Relaxed structures: NaBi

Hydrostatic pressure was applied to NaBi. The atoms and the lattice relaxed at each pressure.

NaBi (P4/mmm), relaxed in revPBE (GPAW):
{"group": "P4/mmm", "cell": {"a": 3.481, "c": 4.966}, "sites": [["Bi", "1a", 0, 0, 0], ["Na", "1d", 0.5, 0.5, 0.5]]}

NaBi (P4/mmm), relaxed in r2SCAN (GPAW):
{"group": "P4/mmm", "cell": {"a": 3.416, "c": 4.858}, "sites": [["Bi", "1a", 0, 0, 0], ["Na", "1d", 0.5, 0.5, 0.5]]}

NaBi (P4/mmm), relaxed in PBE (SIESTA):
{"group": "P4/mmm", "cell": {"a": 3.471, "c": 4.861}, "sites": [["Bi", "1a", 0, 0, 0], ["Na", "1d", 0.5, 0.5, 0.5]]}

NaBi (P4/mmm), at 0.5 GPa, relaxed in PBEsol (VASP):
{"group": "P4/mmm", "cell": {"a": 3.386, "c": 4.774}, "sites": [["Bi", "1a", 0, 0, 0], ["Na", "1d", 0.5, 0.5, 0.5]]}

NaBi (P4/mmm), at 0.5 GPa, relaxed in revPBE (GPAW):
{"group": "P4/mmm", "cell": {"a": 3.464, "c": 4.924}, "sites": [["Bi", "1a", 0, 0, 0], ["Na", "1d", 0.5, 0.5, 0.5]]}

NaBi (P4/mmm), at 0.5 GPa, relaxed in r2SCAN (GPAW):
{"group": "P4/mmm", "cell": {"a": 3.402, "c": 4.823}, "sites": [["Bi", "1a", 0, 0, 0], ["Na", "1d", 0.5, 0.5, 0.5]]}

NaBi (P4/mmm), at 0.5 GPa, relaxed in PBE (SIESTA):
{"group": "P4/mmm", "cell": {"a": 3.455, "c": 4.828}, "sites": [["Bi", "1a", 0, 0, 0], ["Na", "1d", 0.5, 0.5, 0.5]]}

NaBi (P4/mmm), at 1 GPa, relaxed in PBEsol (VASP):
{"group": "P4/mmm", "cell": {"a": 3.374, "c": 4.74}, "sites": [["Bi", "1a", 0, 0, 0], ["Na", "1d", 0.5, 0.5, 0.5]]}

NaBi (P4/mmm), at 1 GPa, relaxed in revPBE (GPAW):
{"group": "P4/mmm", "cell": {"a": 3.448, "c": 4.886}, "sites": [["Bi", "1a", 0, 0, 0], ["Na", "1d", 0.5, 0.5, 0.5]]}

NaBi (P4/mmm), at 1 GPa, relaxed in r2SCAN (GPAW):
{"group": "P4/mmm", "cell": {"a": 3.389, "c": 4.792}, "sites": [["Bi", "1a", 0, 0, 0], ["Na", "1d", 0.5, 0.5, 0.5]]}

NaBi (P4/mmm), at 1 GPa, relaxed in PBE (SIESTA):
{"group": "P4/mmm", "cell": {"a": 3.441, "c": 4.793}, "sites": [["Bi", "1a", 0, 0, 0], ["Na", "1d", 0.5, 0.5, 0.5]]}

NaBi (P4/mmm), at 1.5 GPa, relaxed in PBEsol (VASP):
{"group": "P4/mmm", "cell": {"a": 3.362, "c": 4.71}, "sites": [["Bi", "1a", 0, 0, 0], ["Na", "1d", 0.5, 0.5, 0.5]]}

NaBi (P4/mmm), at 1.5 GPa, relaxed in revPBE (GPAW):
{"group": "P4/mmm", "cell": {"a": 3.433, "c": 4.85}, "sites": [["Bi", "1a", 0, 0, 0], ["Na", "1d", 0.5, 0.5, 0.5]]}

NaBi (P4/mmm), at 1.5 GPa, relaxed in r2SCAN (GPAW):
{"group": "P4/mmm", "cell": {"a": 3.376, "c": 4.762}, "sites": [["Bi", "1a", 0, 0, 0], ["Na", "1d", 0.5, 0.5, 0.5]]}

NaBi (P4/mmm), at 1.5 GPa, relaxed in PBE (SIESTA):
{"group": "P4/mmm", "cell": {"a": 3.427, "c": 4.756}, "sites": [["Bi", "1a", 0, 0, 0], ["Na", "1d", 0.5, 0.5, 0.5]]}
